Li2C2N2SeS (Pm)

This crystal was derived from CuCNS (R3m) by replacing 50% of the S by Se in an ordered pattern, then replacing Cu by Li.

PBEsol: plane-wave DFT (our DFT code), gave the structure
HSE06: hybrid DFT (our DFT code), at the PBEsol geometry
PET-MAD-S 1.6: machine-learned potential, relaxed for itself

Computing times, on virtual CPUs of a shared AMD EPYC server
Method | k-points | One run
PBEsol (our DFT code) | 5×7×4 | 34 s on 1 CPU
r2SCAN (VASP) | 5×7×4 | not given
SCAN0 (VASP) | 3×4×2 | not given
HSE06 (our DFT code) | 3×4×3 | 1.7 min on 1 CPU
RPA@r2SCAN (VASP) | n/a | not given
PET-MAD-S 1.6 | n/a | under 1 s on 1 CPU
One run is the wall time to compute the 8-atom cell from scratch, at fixed geometry with those k-points, plus any analysis of its bands, orbitals and charges, which differs between methods. Semilocal runs correct the energies, forces and stresses of HSE06 (our DFT code) for a coarse k-mesh, and a single run's time leaves them out. The RPA's time for a cell covers about twenty starts of its program, on the primitive cell and several k-meshes, which count as one run.

The formation energy's elemental references include diamond-cubic C and the S8 molecule. The HSE06 k-mesh is coarse, which can put its gap about 0.05 eV off.

data_Li2C2N2SeS
_symmetry_space_group_name_H-M 'Pm'
_symmetry_Int_Tables_number 6
_cell_length_a 5.983
_cell_length_b 4.293
_cell_length_c 7.357
_cell_angle_alpha 90
_cell_angle_beta 113.2
_cell_angle_gamma 90
loop_
_atom_site_label
_atom_site_fract_x
_atom_site_fract_y
_atom_site_fract_z
C1 0.3731 0 0.8073
C2 0.8742 0.5 0.3192
N1 0.2266 0 0.8759
N2 0.7346 0.5 0.3943
S1 0.5779 0 0.7082
Se1 0.0925 0.5 0.2062
Li1 0.9867 0 0.9889
Li2 0.5036 0.5 0.5154

At 0 K, PET-MAD-S 1.6 finds no imaginary vibration in a supercell of 32 atoms. The RPA's numerical error is about 5 meV per atom in a crystal with a clear gap and 15 in one without, or at times three times that, so it doesn't resolve smaller differences. In RPA@r2SCAN (VASP), at the PBEsol geometry and so with some strain energy, this crystal's formation energy from the elements is −0.371 eV/atom.

Property | PBEsol | HSE06 | PET-MAD-S 1.6
Band gap (eV) | 4.02 | 5.21 | n/a
Formation energy (eV/atom) | −0.267 | n/a | −0.406
Volume per atom (Å³) | 21.71 | n/a | 21.89
Bulk modulus (GPa) | n/a | n/a | 16
Harmonic-mean electron mass (m_e) | 1.436 | 1.287 | n/a
Harmonic-mean hole mass (m_e) | 1.27 | 1.24 | n/a

In PBEsol the gap is indirect; the valence edge is mainly Se p and N p; the conduction edge is mainly C p and N p.